Relaxed structures: HfZr6In

The In and Hf atoms of HfZr6In were arranged in different patterns on the sites that they share. All patterns used one cell of 24 atoms with 6 of these sites, and the atoms and the lattice relaxed.

HfZr6In (Cmmm), P4/mmm order, relaxed in r2SCAN:
{"group": "Cmmm", "cell": {"a": 6.329, "b": 6.331, "c": 9.128}, "sites": [["Hf", "2a", 0, 0, 0], ["In", "2d", 0, 0, 0.5], ["Zr", "2b", 0, 0.5, 0], ["Zr", "2c", 0, 0.5, 0.5], ["Zr", "8m", 0.25, 0.25, 0.2484]]}

HfZr6In (started in Cmmm), P4/mmm order, relaxed in PBEsol (doubtful: it relaxed to a cell whose proportions differ from the given one's by over 8%):
{"group": "P4/mmm", "cell": {"a": 4.416, "c": 8.998}, "sites": [["Hf", "1a", 0, 0, 0], ["In", "1b", 0, 0, 0.5], ["Zr", "1c", 0.5, 0.5, 0], ["Zr", "1d", 0.5, 0.5, 0.5], ["Zr", "4i", 0, 0.5, 0.248]]}

HfZr6In (Cmmm), Cmmm order, relaxed in PBEsol (doubtful: it relaxed to a cell whose proportions differ from the given one's by over 8%):
{"group": "Cmmm", "cell": {"a": 6.263, "b": 18.721, "c": 8.979}, "sites": [["Hf", "2c", 0, 0.5, 0.5], ["Hf", "4i", 0, 0.1741, 0], ["In", "2b", 0, 0.5, 0], ["In", "4j", 0, 0.1669, 0.5], ["Zr", "2a", 0, 0, 0], ["Zr", "2d", 0, 0, 0.5], ["Zr", "4i", 0, 0.3367, 0], ["Zr", "4j", 0, 0.3366, 0.5], ["Zr", "8m", 0.25, 0.25, 0.2505], ["Zr", "16r", 0.2465, 0.0831, 0.2495]]}
